Relaxed structures: Sr4SbBr5

One point defect at a time was put into Sr4SbBr5: Sb-on-Br antisite (site 2 of 3); Br vacancy (site 3 of 3); Sr vacancy (next to 4 Br and 2 Sb). The perfect cell has 30 atoms. Its lattice was held, and the atoms relaxed.

A neutral Sb-on-Br antisite (site 2 of 3) in Sr4SbBr5 (C2/m), 30-atom cell, relaxed in HSE06:
30
Lattice="2.6561 4.6498 -8.6356 -9.8332 -2.3249 0.0083 -2.6561 9.2996 8.6356" pbc="T T T"
Sb -6.939 2.406 -8.531
Sr -7.683 4.707 -6.398
Br -4.624 4.587 -5.724
Br -8.461 2.475 -4.171
Br 1.257 9.318 -4.217
Br -2.501 6.765 -3.075
Br -2.309 2.297 -2.814
Sr 0.405 7.044 -2.106
Sr -3.405 9.499 -2.148
Sr -9.142 0.089 -2.025
Br -6.328 9.021 -1.174
Br -6.044 0.072 -0.973
Sr -3.105 4.568 -0.953
Br -6.397 4.717 -0.985
Sr -2.854 -0.121 -0.922
Sb -0.609 9.486 -0.041
Sb -9.862 2.453 0.124
Sb -3.061 10.857 0.772
Sr -6.466 11.539 0.969
Br -3.612 2.264 1.133
Sr -6.915 6.978 1.125
Sr -6.789 2.368 1.158
Br -3.914 6.493 1.298
Sr -1.027 7.089 2.185
Sr -10.302 9.534 2.376
Br -7.298 9.319 2.942
Br -7.591 4.726 3.113
Br -10.853 7.051 4.491
Br -4.852 7.332 5.254
Sr -2.065 7.111 6.499

A neutral Sb-on-Br antisite (site 2 of 3) in Sr4SbBr5 (C2/m), 30-atom cell, relaxed in PBEsol:
30
Lattice="2.7472 4.5898 -8.3994 -9.6888 -2.2949 0.1566 -2.7472 9.1797 8.3994" pbc="T T T"
Sb -6.715 2.376 -8.15
Sr -7.453 4.651 -6.04
Br -4.436 4.493 -5.401
Br 1.317 9.21 -4.103
Br -8.294 2.452 -3.905
Br -2.436 6.669 -3.058
Br -2.287 2.254 -2.782
Sr 0.415 6.97 -2.065
Sr -3.379 9.349 -2.093
Sr -9.017 0.089 -1.862
Br -6.235 8.894 -1.02
Sr -2.838 -0.123 -0.896
Sr -3.079 4.511 -0.945
Br -5.979 0.092 -0.847
Br -6.312 4.642 -0.838
Sb -0.59 9.365 -0.034
Sb -9.719 2.423 0.271
Sb -3.031 10.71 0.806
Sr -6.344 11.387 1.05
Br -3.538 2.242 1.137
Sr -6.829 6.894 1.247
Sr -6.67 2.325 1.29
Br -3.851 6.435 1.279
Sr -1.015 7.001 2.16
Sr -10.133 9.422 2.509
Br -7.179 9.229 3.039
Br -7.515 4.658 3.233
Br -10.688 6.963 4.551
Br -4.911 7.217 5.079
Sr -2.16 7.02 6.293

A neutral Sb-on-Br antisite (site 2 of 3) in Sr4SbBr5 (C2/m), 30-atom cell, relaxed in r2SCAN:
30
Lattice="2.7452 4.6482 -8.5122 -9.8125 -2.3241 0.116 -2.7452 9.2965 8.5122" pbc="T T T"
Sb -6.834 2.408 -8.306
Sr -7.577 4.704 -6.172
Br -4.521 4.566 -5.507
Br 1.313 9.317 -4.152
Br -8.41 2.479 -4.002
Br -2.487 6.762 -3.077
Br -2.321 2.293 -2.818
Sr -3.424 9.495 -2.152
Sr 0.407 7.049 -2.086
Sr -9.131 0.09 -1.92
Br -6.314 8.988 -1.087
Sr -2.864 -0.12 -0.914
Br -6.043 0.094 -0.907
Sr -3.114 4.568 -0.949
Br -6.388 4.711 -0.895
Sb -0.616 9.482 -0.034
Sb -9.84 2.451 0.234
Sb -3.081 10.848 0.79
Sr -6.433 11.538 1.041
Br -3.594 2.266 1.163
Sr -6.895 6.985 1.227
Sr -6.759 2.358 1.26
Br -3.902 6.478 1.331
Sr -1.024 7.083 2.184
Sr -10.278 9.536 2.476
Br -7.283 9.34 3.032
Br -7.584 4.727 3.236
Br -10.817 7.049 4.562
Br -4.919 7.331 5.139
Sr -2.15 7.107 6.39

A neutral Br vacancy (site 3 of 3) in Sr4SbBr5 (C2/m), 30-atom cell, spin-polarized, relaxed in HSE06:
29
Lattice="2.6561 4.6498 -8.6356 -9.8332 -2.3249 0.0083 -2.6561 9.2996 8.6356" pbc="T T T"
Sr -7.8 4.645 -6.473
Br -4.767 4.622 -5.655
Br 1.307 4.639 -4.317
Br -8.5 6.973 -4.303
Br -2.401 6.943 -2.941
Sr 0.625 2.33 -2.134
Sr 0.623 6.968 -2.139
Sr -3.027 0.068 -1.079
Sr -3.03 4.582 -1.075
Sr -3.034 9.3 -1.076
Br -6.177 0.024 -1.023
Br -6.18 4.63 -1.014
Br -6.179 9.296 -1.03
Sb -9.827 -2.322 0.006
Sb -9.832 2.322 0.018
Sb -9.829 6.976 0.009
Br -3.646 6.958 1.015
Br -3.64 11.644 1.019
Sr -6.798 2.322 1.105
Br -3.662 2.323 1.107
Sr -6.788 6.973 1.079
Sr -6.783 11.628 1.053
Sr -10.47 4.652 2.152
Sr -10.452 9.303 2.152
Br -7.445 4.659 2.976
Br -7.413 9.317 2.964
Br -1.355 9.313 4.315
Br -5.06 7.005 5.691
Sr -2.036 6.977 6.488

A neutral Br vacancy (site 3 of 3) in Sr4SbBr5 (C2/m), 30-atom cell, spin-polarized, relaxed in PBEsol:
29
Lattice="2.7472 4.5898 -8.3994 -9.6888 -2.2949 0.1566 -2.7472 9.1797 8.3994" pbc="T T T"
Sr -7.562 4.582 -6.121
Br -4.573 4.547 -5.292
Br 1.355 4.584 -4.205
Br -8.305 6.88 -4.04
Br -2.352 6.858 -2.92
Sr 0.615 2.301 -2.123
Sr 0.625 6.88 -2.112
Sr -3.012 0.054 -1.082
Sr -3.012 4.536 -1.067
Sr -3.003 9.18 -1.065
Br -6.116 0.029 -0.879
Br -6.107 9.168 -0.879
Br -6.112 4.574 -0.849
Sb -0.003 4.583 0.002
Sb -9.682 6.887 0.158
Br -3.574 6.868 1.01
Br -3.569 11.498 1.003
Br -3.59 2.288 1.086
Sr -6.686 2.288 1.247
Sr -6.673 6.887 1.231
Sr -6.674 11.48 1.171
Sr -10.322 4.59 2.271
Sr -10.304 9.188 2.268
Br -7.35 4.596 3.106
Br -7.31 9.217 3.096
Br -1.395 9.192 4.191
Br -5.102 6.905 5.469
Sr -2.127 6.884 6.274
Sb -2.751 9.184 8.383

A neutral Br vacancy (site 3 of 3) in Sr4SbBr5 (C2/m), 30-atom cell, spin-polarized, relaxed in r2SCAN:
29
Lattice="2.7452 4.6482 -8.5122 -9.8125 -2.3241 0.116 -2.7452 9.2965 8.5122" pbc="T T T"
Sr -7.69 4.641 -6.254
Br -4.658 4.607 -5.417
Br 1.366 4.642 -4.257
Br -8.431 6.967 -4.135
Br -2.392 6.945 -2.948
Sr 0.617 2.331 -2.137
Sr 0.625 6.967 -2.13
Sr -3.04 0.071 -1.096
Sr -3.041 4.578 -1.078
Sr -3.038 9.296 -1.074
Br -6.181 0.028 -0.946
Br -6.18 4.632 -0.917
Br -6.176 9.285 -0.948
Sb -0.002 4.643 0.006
Sb -9.807 6.975 0.118
Br -3.632 6.955 1.039
Br -3.628 11.645 1.029
Br -3.647 2.316 1.129
Sr -6.764 11.626 1.135
Sr -6.776 2.319 1.215
Sr -6.765 6.973 1.198
Sr -10.452 4.648 2.25
Sr -10.434 9.305 2.245
Br -7.438 4.654 3.097
Br -7.396 9.333 3.081
Br -1.387 9.309 4.25
Br -5.141 6.994 5.553
Sr -2.125 6.971 6.368
Sb -2.748 9.301 8.498

A neutral Sr vacancy (next to 4 Br and 2 Sb) in Sr4SbBr5 (C2/m), 30-atom cell, relaxed in HSE06:
29
Lattice="2.6561 4.6498 -8.6356 -9.8332 -2.3249 0.0083 -2.6561 9.2996 8.6356" pbc="T T T"
Sr -4.053 2.543 -7.419
Sr -7.833 4.701 -6.181
Br -4.76 4.84 -5.546
Br 1.314 4.723 -4.413
Br -8.522 7.001 -4.2
Br -3.115 2.274 -3.142
Br -2.364 6.993 -2.895
Sr 0.614 6.804 -2.162
Sr -3.107 4.508 -1.248
Br -6.27 4.647 -1.065
Sr -2.935 0.224 -1.025
Sr -3.018 9.352 -1.031
Br -5.92 -0.075 -0.928
Br -6.186 9.421 -0.869
Sb -9.632 -1.383 -0.261
Sb 0.038 3.993 -0.274
Sb -9.825 6.966 0.033
Sr -6.737 2.195 0.913
Br -3.616 6.861 0.918
Br -3.652 2.469 1.131
Sr -6.792 6.949 1.082
Br -3.489 11.686 1.115
Sr -0.629 6.716 2.029
Sr -10.589 9.048 2.565
Br -7.472 4.503 2.812
Br -7.571 9.354 2.839
Br -11.094 6.497 4.141
Br -4.94 7.092 5.83
Sr -11.796 4.868 6.608

A neutral Sr vacancy (next to 4 Br and 2 Sb) in Sr4SbBr5 (C2/m), 30-atom cell, relaxed in PBEsol:
29
Lattice="2.7472 4.5898 -8.3994 -9.6888 -2.2949 0.1566 -2.7472 9.1797 8.3994" pbc="T T T"
Sr -3.83 2.501 -6.922
Sr -7.628 4.65 -5.84
Br -4.621 4.844 -5.159
Br 1.365 4.647 -4.269
Br -8.352 6.931 -3.913
Br -2.905 2.216 -3.172
Br -2.323 6.941 -2.893
Sr 0.594 6.735 -2.122
Sr -3.086 4.464 -1.306
Sr -2.903 0.212 -1.001
Sr -3.004 9.24 -1.013
Br -6.187 4.574 -0.949
Br -5.863 -0.105 -0.755
Br -6.111 9.327 -0.663
Sb 0.024 3.94 -0.3
Sb -9.46 -1.402 -0.091
Sb -9.688 6.871 0.184
Br -3.55 6.747 0.87
Sr -6.641 2.173 1.031
Br -3.583 2.47 1.083
Br -3.43 11.543 1.107
Sr -6.67 6.842 1.198
Sr -10.319 4.314 2.135
Sr -10.433 8.946 2.661
Br -7.366 4.443 2.927
Br -7.463 9.165 2.977
Br -1.333 8.711 4.011
Br -5.006 7.003 5.619
Sr -11.753 4.818 6.589

A neutral Sr vacancy (next to 4 Br and 2 Sb) in Sr4SbBr5 (C2/m), 30-atom cell, relaxed in r2SCAN:
29
Lattice="2.7452 4.6482 -8.5122 -9.8125 -2.3241 0.116 -2.7452 9.2965 8.5122" pbc="T T T"
Sr -3.927 2.54 -7.137
Sr -7.74 4.706 -5.967
Br -4.685 4.88 -5.307
Br 1.383 4.714 -4.324
Br -8.474 7.014 -4.019
Br -2.995 2.259 -3.167
Br -2.366 7.009 -2.908
Sr 0.596 6.818 -2.148
Sr -3.12 4.513 -1.275
Sr -2.941 0.212 -1.017
Br -6.261 4.637 -1.006
Sr -3.036 9.352 -1.023
Br -5.927 -0.086 -0.848
Br -6.182 9.426 -0.763
Sb 0.024 3.999 -0.284
Sb -9.605 -1.418 -0.139
Sb -9.814 6.961 0.146
Br -3.603 6.841 0.923
Sr -6.724 2.198 0.993
Br -3.642 2.475 1.134
Br -3.482 11.69 1.134
Sr -6.764 6.937 1.172
Sr -10.442 4.385 2.132
Sr -10.562 9.059 2.664
Br -7.445 4.497 2.915
Br -7.548 9.316 2.946
Br -11.114 6.505 4.206
Br -5.048 7.086 5.693
Sr -11.879 4.864 6.624
